Hexagonal YRu from first principles

The starting structure is a calculated one from the Open Quantum Materials Database.

r2SCAN: meta-GGA DFT, gave the structure
HSE06: hybrid DFT, relaxed for itself

Computing times, on virtual CPUs of a shared AMD EPYC server
Method | k-points | One run
r2SCAN | 9×9×7 | 26 s on 1 CPU
r2SCAN+D3(BJ) | 9×9×7 | 17 s on 1 CPU
HSE06 | 7×7×6 | 43 s on 2 CPUs
HSE03 | 7×7×6 | 42 s on 2 CPUs
One run is the wall time to compute the 4-atom cell from scratch, at fixed geometry with those k-points, plus any analysis of its bands, orbitals and charges, which differs between methods.

The plasma energy is the unscreened one, from the bands' slopes on the Fermi surface, which was sampled on a fine grid of its own, and not on the k-mesh. It is not the plasmon's energy, which is shifted by transitions between bands. Among metals that have been measured, Drude fits to optical data mostly come within 10% of such values for simple and noble metals. They are up to about 40% lower for transition metals and their compounds, and lower still for strongly correlated ones. The mean over directions is a root mean square, and can be far from the value in any one direction: here the values in the basal plane and along c differ by a factor of up to 3.2. The resistivity is only the part that phonons cause in a perfect, ordered crystal, by the Boltzmann equation with harmonic phonons and no thermal expansion. In tests, half of 74 compounds measured 1.1 to 2 times r2SCAN's value, or 1.2 to 2.1 times PBEsol's, in part from their defects. A quarter measured more, carbides often several times as much, and a few about a third less than was computed. The mean over directions is the inverse of the mean conductivity, and is near a polycrystal's value. HSE06 tends to make a metal's bands too wide and its moments too large, so a GGA is often nearer to measurement.

Property | r2SCAN | HSE06
Formation energy (eV/atom) | −0.313 | −0.371
Volume per atom (Å³) | 22.95 | 22.80
Resistivity from phonons at 300 K (mean over directions), in μΩ cm | 7.7 | n/a
Drude plasma energy (mean over directions), in eV | 5.36 | n/a

It has no band gap in r2SCAN, and the states at the Fermi level are mainly Y d and Ru d. It has none in HSE06 or HSE03 either. The machine-learned potential MACE-MPA-0 disagrees on the formation energy, giving −0.185 eV/atom. PBEsol in a DFT program disagrees on the formation energy, giving −0.188 eV/atom.

At 0 K, r2SCAN finds no imaginary vibration in a supercell of 108 atoms.

data_YRu
_symmetry_space_group_name_H-M 'P63/mmc'
_symmetry_Int_Tables_number 194
_cell_length_a 4.707
_cell_length_b 4.707
_cell_length_c 4.784
_cell_angle_alpha 90
_cell_angle_beta 90
_cell_angle_gamma 120
loop_
_atom_site_label
_atom_site_fract_x
_atom_site_fract_y
_atom_site_fract_z
Y1 0.3333 0.6667 0.25
Ru1 0 0 0